Relaxed structures: Hf2ZrS3Se3

In Hf2ZrS3Se3 at 2 GPa, every Hf atom was replaced by Ti, Sn or Pt. Each began in the structure of Hf2ZrS3Se3, and the atoms and the lattice relaxed at 2 GPa within its symmetry.

Hf2ZrS3Se3 (P3m1), at 2 GPa, relaxed in r2SCAN+D3(BJ) (our DFT code):
{"group": "P3m1", "cell": {"a": 3.669, "c": 17.488}, "sites": [["Hf", "1a", 0, 0, 0.3323], ["Hf", "1a", 0, 0, 0.9992], ["S", "1b", "1/3", "2/3", 0.0798], ["S", "1c", "2/3", "1/3", 0.5837], ["S", "1c", "2/3", "1/3", 0.9186], ["Se", "1b", "1/3", "2/3", 0.4228], ["Se", "1b", "1/3", "2/3", 0.7574], ["Se", "1c", "2/3", "1/3", 0.2419], ["Zr", "1a", 0, 0, 0.6642]]}

Hf2ZrS3Se3 (P3m1), at 2 GPa, relaxed in optPBE-vdW (VASP):
{"group": "P3m1", "cell": {"a": 3.692, "c": 17.794}, "sites": [["Hf", "1a", 0, 0, 0.3322], ["Hf", "1a", 0, 0, 0.9993], ["S", "1b", "1/3", "2/3", 0.0794], ["S", "1c", "2/3", "1/3", 0.5841], ["S", "1c", "2/3", "1/3", 0.9192], ["Se", "1b", "1/3", "2/3", 0.4226], ["Se", "1b", "1/3", "2/3", 0.7573], ["Se", "1c", "2/3", "1/3", 0.2419], ["Zr", "1a", 0, 0, 0.664]]}

Hf2ZrS3Se3 (P3m1), at 2 GPa, relaxed in optB86b-vdW (VASP):
{"group": "P3m1", "cell": {"a": 3.647, "c": 17.448}, "sites": [["Hf", "1a", 0, 0, 0.3323], ["Hf", "1a", 0, 0, 0.9992], ["S", "1b", "1/3", "2/3", 0.0813], ["S", "1c", "2/3", "1/3", 0.5821], ["S", "1c", "2/3", "1/3", 0.9172], ["Se", "1b", "1/3", "2/3", 0.4245], ["Se", "1b", "1/3", "2/3", 0.7593], ["Se", "1c", "2/3", "1/3", 0.24], ["Zr", "1a", 0, 0, 0.6641]]}

Hf2ZrS3Se3 (P3m1), at 2 GPa, relaxed in HSE06+D3(BJ) (our DFT code):
{"group": "P3m1", "cell": {"a": 3.625, "c": 17.048}, "sites": [["Hf", "1a", 0, 0, 0.3326], ["Hf", "1a", 0, 0, 0.999], ["S", "1b", "1/3", "2/3", 0.0824], ["S", "1c", "2/3", "1/3", 0.5813], ["S", "1c", "2/3", "1/3", 0.9156], ["Se", "1b", "1/3", "2/3", 0.4261], ["Se", "1b", "1/3", "2/3", 0.7597], ["Se", "1c", "2/3", "1/3", 0.2391], ["Zr", "1a", 0, 0, 0.6641]]}

Hf2ZrS3Se3 (P3m1), at 2 GPa, relaxed in optB88-vdW (SIESTA):
{"group": "P3m1", "cell": {"a": 3.692, "c": 17.639}, "sites": [["Hf", "1a", 0, 0, 0.3321], ["Hf", "1a", 0, 0, 0.9993], ["S", "1b", "1/3", "2/3", 0.0802], ["S", "1c", "2/3", "1/3", 0.5835], ["S", "1c", "2/3", "1/3", 0.9187], ["Se", "1b", "1/3", "2/3", 0.423], ["Se", "1b", "1/3", "2/3", 0.758], ["Se", "1c", "2/3", "1/3", 0.2412], ["Zr", "1a", 0, 0, 0.6641]]}

Ti2ZrS3Se3 (P3m1), at 2 GPa, relaxed in r2SCAN+D3(BJ) (our DFT code):
{"group": "P3m1", "cell": {"a": 3.53, "c": 17.174}, "sites": [["S", "1b", "1/3", "2/3", 0.0805], ["S", "1c", "2/3", "1/3", 0.5788], ["S", "1c", "2/3", "1/3", 0.9237], ["Se", "1b", "1/3", "2/3", 0.417], ["Se", "1b", "1/3", "2/3", 0.7632], ["Se", "1c", "2/3", "1/3", 0.2409], ["Ti", "1a", 0, 0, 0.002], ["Ti", "1a", 0, 0, 0.3289], ["Zr", "1a", 0, 0, 0.665]]}

Ti2ZrS3Se3 (P3m1), at 2 GPa, relaxed in rVV10 (our DFT code):
{"group": "P3m1", "cell": {"a": 3.566, "c": 17.266}, "sites": [["S", "1b", "1/3", "2/3", 0.0811], ["S", "1c", "2/3", "1/3", 0.5782], ["S", "1c", "2/3", "1/3", 0.923], ["Se", "1b", "1/3", "2/3", 0.4182], ["Se", "1b", "1/3", "2/3", 0.7645], ["Se", "1c", "2/3", "1/3", 0.2395], ["Ti", "1a", 0, 0, 0.0019], ["Ti", "1a", 0, 0, 0.3288], ["Zr", "1a", 0, 0, 0.6648]]}

Ti2ZrS3Se3 (P3m1), at 2 GPa, relaxed in optPBE-vdW (VASP):
{"group": "P3m1", "cell": {"a": 3.556, "c": 17.512}, "sites": [["S", "1b", "1/3", "2/3", 0.08], ["S", "1c", "2/3", "1/3", 0.5796], ["S", "1c", "2/3", "1/3", 0.924], ["Se", "1b", "1/3", "2/3", 0.4169], ["Se", "1b", "1/3", "2/3", 0.7629], ["Se", "1c", "2/3", "1/3", 0.241], ["Ti", "1a", 0, 0, 0.0019], ["Ti", "1a", 0, 0, 0.3289], ["Zr", "1a", 0, 0, 0.6648]]}

Ti2ZrS3Se3 (P3m1), at 2 GPa, relaxed in HSE06+D3(BJ) (our DFT code):
{"group": "P3m1", "cell": {"a": 3.472, "c": 16.719}, "sites": [["S", "1b", "1/3", "2/3", 0.0826], ["S", "1c", "2/3", "1/3", 0.5757], ["S", "1c", "2/3", "1/3", 0.9211], ["Se", "1b", "1/3", "2/3", 0.4199], ["Se", "1b", "1/3", "2/3", 0.766], ["Se", "1c", "2/3", "1/3", 0.2387], ["Ti", "1a", 0, 0, 0.0018], ["Ti", "1a", 0, 0, 0.3292], ["Zr", "1a", 0, 0, 0.6649]]}

Ti2ZrS3Se3 (P3m1), at 2 GPa, relaxed in optB88-vdW (SIESTA):
{"group": "P3m1", "cell": {"a": 3.563, "c": 17.424}, "sites": [["S", "1b", "1/3", "2/3", 0.0803], ["S", "1c", "2/3", "1/3", 0.5796], ["S", "1c", "2/3", "1/3", 0.9234], ["Se", "1b", "1/3", "2/3", 0.4176], ["Se", "1b", "1/3", "2/3", 0.7634], ["Se", "1c", "2/3", "1/3", 0.2401], ["Ti", "1a", 0, 0, 0.0017], ["Ti", "1a", 0, 0, 0.3288], ["Zr", "1a", 0, 0, 0.6651]]}

Sn2ZrS3Se3 (P3m1), at 2 GPa, relaxed in r2SCAN+D3(BJ) (our DFT code):
{"group": "P3m1", "cell": {"a": 3.707, "c": 17.455}, "sites": [["S", "1b", "1/3", "2/3", 0.0805], ["S", "1c", "2/3", "1/3", 0.5857], ["S", "1c", "2/3", "1/3", 0.9161], ["Se", "1b", "1/3", "2/3", 0.4237], ["Se", "1b", "1/3", "2/3", 0.7578], ["Se", "1c", "2/3", "1/3", 0.2405], ["Sn", "1a", 0, 0, 0.3321], ["Sn", "1a", 0, 0, 0.9982], ["Zr", "1a", 0, 0, 0.6653]]}

Sn2ZrS3Se3 (P3m1), at 2 GPa, relaxed in rVV10 (our DFT code):
{"group": "P3m1", "cell": {"a": 3.776, "c": 17.348}, "sites": [["S", "1b", "1/3", "2/3", 0.0835], ["S", "1c", "2/3", "1/3", 0.5856], ["S", "1c", "2/3", "1/3", 0.9141], ["Se", "1b", "1/3", "2/3", 0.4256], ["Se", "1b", "1/3", "2/3", 0.7598], ["Se", "1c", "2/3", "1/3", 0.2363], ["Sn", "1a", 0, 0, 0.331], ["Sn", "1a", 0, 0, 0.9987], ["Zr", "1a", 0, 0, 0.6655]]}

Sn2ZrS3Se3 (P3m1), at 2 GPa, relaxed in optPBE-vdW (VASP):
{"group": "P3m1", "cell": {"a": 3.759, "c": 17.693}, "sites": [["S", "1b", "1/3", "2/3", 0.0812], ["S", "1c", "2/3", "1/3", 0.587], ["S", "1c", "2/3", "1/3", 0.9155], ["Se", "1b", "1/3", "2/3", 0.4241], ["Se", "1b", "1/3", "2/3", 0.7577], ["Se", "1c", "2/3", "1/3", 0.2391], ["Sn", "1a", 0, 0, 0.3316], ["Sn", "1a", 0, 0, 0.9983], ["Zr", "1a", 0, 0, 0.6655]]}

Sn2ZrS3Se3 (P3m1), at 2 GPa, relaxed in HSE06+D3(BJ) (our DFT code):
{"group": "P3m1", "cell": {"a": 3.663, "c": 16.982}, "sites": [["S", "1b", "1/3", "2/3", 0.0823], ["S", "1c", "2/3", "1/3", 0.5833], ["S", "1c", "2/3", "1/3", 0.9142], ["Se", "1b", "1/3", "2/3", 0.4259], ["Se", "1b", "1/3", "2/3", 0.7605], ["Se", "1c", "2/3", "1/3", 0.2383], ["Sn", "1a", 0, 0, 0.3321], ["Sn", "1a", 0, 0, 0.9981], ["Zr", "1a", 0, 0, 0.6654]]}

Sn2ZrS3Se3 (P3m1), at 2 GPa, relaxed in optB88-vdW (SIESTA):
{"group": "P3m1", "cell": {"a": 3.782, "c": 17.474}, "sites": [["S", "1b", "1/3", "2/3", 0.0837], ["S", "1c", "2/3", "1/3", 0.5867], ["S", "1c", "2/3", "1/3", 0.9135], ["Se", "1b", "1/3", "2/3", 0.4258], ["Se", "1b", "1/3", "2/3", 0.7582], ["Se", "1c", "2/3", "1/3", 0.2369], ["Sn", "1a", 0, 0, 0.3313], ["Sn", "1a", 0, 0, 0.9984], ["Zr", "1a", 0, 0, 0.6655]]}

Pt2ZrS3Se3 (P3m1), at 2 GPa, relaxed in r2SCAN+D3(BJ) (our DFT code):
{"group": "P3m1", "cell": {"a": 3.642, "c": 15.749}, "sites": [["Pt", "1a", 0, 0, 0.0109], ["Pt", "1a", 0, 0, 0.3181], ["S", "1b", "1/3", "2/3", 0.0846], ["S", "1c", "2/3", "1/3", 0.5755], ["S", "1c", "2/3", "1/3", 0.9364], ["Se", "1b", "1/3", "2/3", 0.4032], ["Se", "1b", "1/3", "2/3", 0.7706], ["Se", "1c", "2/3", "1/3", 0.2344], ["Zr", "1a", 0, 0, 0.6663]]}

Pt2ZrS3Se3 (P3m1), at 2 GPa, relaxed in rVV10 (our DFT code):
{"group": "P3m1", "cell": {"a": 3.703, "c": 15.828}, "sites": [["Pt", "1a", 0, 0, 0.0094], ["Pt", "1a", 0, 0, 0.3196], ["S", "1b", "1/3", "2/3", 0.0846], ["S", "1c", "2/3", "1/3", 0.5752], ["S", "1c", "2/3", "1/3", 0.9337], ["Se", "1b", "1/3", "2/3", 0.4064], ["Se", "1b", "1/3", "2/3", 0.7713], ["Se", "1c", "2/3", "1/3", 0.234], ["Zr", "1a", 0, 0, 0.666]]}

Pt2ZrS3Se3 (P3m1), at 2 GPa, relaxed in optPBE-vdW (VASP):
{"group": "P3m1", "cell": {"a": 3.687, "c": 16.097}, "sites": [["Pt", "1a", 0, 0, 0.0098], ["Pt", "1a", 0, 0, 0.3192], ["S", "1b", "1/3", "2/3", 0.0833], ["S", "1c", "2/3", "1/3", 0.5769], ["S", "1c", "2/3", "1/3", 0.9357], ["Se", "1b", "1/3", "2/3", 0.4042], ["Se", "1b", "1/3", "2/3", 0.7694], ["Se", "1c", "2/3", "1/3", 0.2353], ["Zr", "1a", 0, 0, 0.6661]]}

Pt2ZrS3Se3 (P3m1), at 2 GPa, relaxed in optB86b-vdW (VASP):
{"group": "P3m1", "cell": {"a": 3.656, "c": 15.521}, "sites": [["Pt", "1a", 0, 0, 0.011], ["Pt", "1a", 0, 0, 0.3174], ["S", "1b", "1/3", "2/3", 0.0865], ["S", "1c", "2/3", "1/3", 0.5737], ["S", "1c", "2/3", "1/3", 0.9348], ["Se", "1b", "1/3", "2/3", 0.4049], ["Se", "1b", "1/3", "2/3", 0.7736], ["Se", "1c", "2/3", "1/3", 0.2314], ["Zr", "1a", 0, 0, 0.6666]]}

Pt2ZrS3Se3 (P3m1), at 2 GPa, relaxed in HSE06+D3(BJ) (our DFT code):
{"group": "P3m1", "cell": {"a": 3.605, "c": 15.116}, "sites": [["Pt", "1a", 0, 0, 0.0123], ["Pt", "1a", 0, 0, 0.3166], ["S", "1b", "1/3", "2/3", 0.0882], ["S", "1c", "2/3", "1/3", 0.5716], ["S", "1c", "2/3", "1/3", 0.9355], ["Se", "1b", "1/3", "2/3", 0.4044], ["Se", "1b", "1/3", "2/3", 0.7748], ["Se", "1c", "2/3", "1/3", 0.2303], ["Zr", "1a", 0, 0, 0.6664]]}

Pt2ZrS3Se3 (P3m1), at 2 GPa, relaxed in optB88-vdW (SIESTA):
{"group": "P3m1", "cell": {"a": 3.683, "c": 16.068}, "sites": [["Pt", "1a", 0, 0, 0.0083], ["Pt", "1a", 0, 0, 0.3193], ["S", "1b", "1/3", "2/3", 0.0831], ["S", "1c", "2/3", "1/3", 0.578], ["S", "1c", "2/3", "1/3", 0.9329], ["Se", "1b", "1/3", "2/3", 0.4071], ["Se", "1b", "1/3", "2/3", 0.7709], ["Se", "1c", "2/3", "1/3", 0.2329], ["Zr", "1a", 0, 0, 0.6674]]}
